Relaxed structures: GaAlAs2

In strained GaAlAs2, one Al atom in 8 was replaced by Si or Sn. All runs used one cell of 32 atoms, in which the atoms and the lattice normal to the strained plane relaxed.

GaAlAs2 (P-4m2), under +2% of biaxial strain in the (001) plane, relaxed in PBE (GPAW):
{"group": "P-4m2", "cell": {"a": 4.144, "c": 5.649}, "sites": [["Al", "1c", 0.5, 0.5, 0.5], ["As", "2g", 0, 0.5, 0.2529], ["Ga", "1a", 0, 0, 0]]}

GaAlAs2 (P-4m2), under +2% of biaxial strain in the (001) plane, relaxed in PBE+D3(BJ) (CP2K):
{"group": "P-4m2", "cell": {"a": 4.144, "c": 5.525}, "sites": [["Al", "1c", 0.5, 0.5, 0.5], ["As", "2g", 0, 0.5, 0.2529], ["Ga", "1a", 0, 0, 0]]}

Si substituting for Al in GaAlAs2 (P-4m2), under +2% of biaxial strain in the (001) plane, 1 in 8, relaxed in PBE (GPAW):
{"group": "I-42m", "cell": {"a": 11.72, "c": 11.326}, "sites": [["Al", "2a", 0, 0, 0], ["Al", "4c", 0, 0.5, 0], ["Al", "8i", 0.2491, 0.2491, 0.5025], ["As", "8i", 0.1218, 0.1218, 0.3781], ["As", "8i", 0.1261, 0.1261, 0.8777], ["As", "16j", 0.1243, 0.3743, 0.1242], ["Ga", "16j", 0.0027, 0.2498, 0.7501], ["Si", "2b", 0, 0, 0.5]]}

Si substituting for Al in GaAlAs2 (P-4m2), under +2% of biaxial strain in the (001) plane, 1 in 8, relaxed in PBE+D3(BJ) (CP2K):
{"group": "I-42m", "cell": {"a": 11.72, "c": 11.023}, "sites": [["Al", "2a", 0, 0, 0], ["Al", "4c", 0, 0.5, 0], ["Al", "8i", 0.2497, 0.2497, 0.5021], ["As", "8i", 0.1228, 0.1228, 0.378], ["As", "8i", 0.1256, 0.1256, 0.8771], ["As", "16j", 0.1248, 0.3747, 0.1243], ["Ga", "16j", 0.0012, 0.2498, 0.7502], ["Si", "2b", 0, 0, 0.5]]}

Sn substituting for Al in GaAlAs2 (P-4m2), under +2% of biaxial strain in the (001) plane, 1 in 8, relaxed in PBE (GPAW):
{"group": "I-42m", "cell": {"a": 11.72, "c": 11.468}, "sites": [["Al", "2a", 0, 0, 0], ["Al", "4c", 0, 0.5, 0], ["Al", "8i", 0.2473, 0.2473, 0.001], ["As", "8i", 0.1241, 0.1241, 0.8764], ["As", "8i", 0.1334, 0.1334, 0.3676], ["As", "16j", 0.124, 0.3748, 0.6225], ["Ga", "16j", 0.0012, 0.2528, 0.7529], ["Sn", "2b", 0, 0, 0.5]]}

Sn substituting for Al in GaAlAs2 (P-4m2), under +2% of biaxial strain in the (001) plane, 1 in 8, relaxed in PBE+D3(BJ) (CP2K):
{"group": "I-42m", "cell": {"a": 11.72, "c": 11.19}, "sites": [["Al", "2a", 0, 0, 0], ["Al", "4c", 0, 0.5, 0], ["Al", "8i", 0.2475, 0.2475, 0.0011], ["As", "8i", 0.1242, 0.1242, 0.8765], ["As", "8i", 0.1335, 0.1335, 0.3664], ["As", "16j", 0.1244, 0.3753, 0.6225], ["Ga", "16j", 0.0024, 0.253, 0.7528], ["Sn", "2b", 0, 0, 0.5]]}
